Relaxed structures: HfPd2

Films of HfPd2 with (110) faces were cut to different thicknesses. Each has the bulk's composition, and bare surfaces. The in-plane lattice was held at the bulk's, and all atoms relaxed.

The (110) surface of HfPd2 (I4/mmm), 4.8 Å film, relaxed in PBE (Quantum ESPRESSO):
6
Lattice="4.851 0 0 -2.4255 4.38 0 0 0 15.4242" pbc="T T F"
Hf 2.426 0 6.56
Pd 0 1.379 6.591
Pd 2.426 3.001 6.591
Pd 2.426 1.379 8.833
Pd 0 3.001 8.833
Hf 0 0 8.864

The (110) surface of HfPd2 (I4/mmm), 7.3 Å film, relaxed in PBE (Quantum ESPRESSO):
9
Lattice="4.851 0 0 -2.4255 4.38 0 0 0 17.8483" pbc="T T F"
Hf 2.426 0 6.572
Pd 0 1.404 6.58
Pd 2.426 2.976 6.58
Hf 0 0 8.924
Pd 2.426 1.386 8.924
Pd 0 2.994 8.924
Hf 2.426 0 11.276
Pd 0 1.404 11.268
Pd 2.426 2.976 11.268

The (110) surface of HfPd2 (I4/mmm), 9.7 Å film, relaxed in PBE (Quantum ESPRESSO):
12
Lattice="4.851 0 0 -2.4255 4.38 0 0 0 20.2725" pbc="T T F"
Hf 2.426 0 6.588
Pd 0 1.397 6.565
Pd 2.426 2.983 6.565
Hf 0 0 8.933
Pd 2.426 1.4 8.904
Pd 0 2.98 8.904
Hf 2.426 0 11.339
Pd 0 1.4 11.368
Pd 2.426 2.98 11.368
Hf 0 0 13.684
Pd 2.426 1.397 13.707
Pd 0 2.983 13.707

The (110) surface of HfPd2 (I4/mmm), 12.1 Å film, relaxed in PBE (Quantum ESPRESSO):
15
Lattice="4.851 0 0 -2.4255 4.38 0 0 0 22.6966" pbc="T T F"
Hf 2.426 0 6.582
Pd 0 1.398 6.57
Pd 2.426 2.982 6.57
Hf 0 0 8.938
Pd 2.426 1.398 8.895
Pd 0 2.982 8.895
Hf 2.426 0 11.348
Pd 0 1.418 11.348
Pd 2.426 2.962 11.348
Hf 0 0 13.759
Pd 2.426 1.398 13.801
Pd 0 2.982 13.801
Hf 2.426 0 16.115
Pd 0 1.398 16.127
Pd 2.426 2.982 16.127
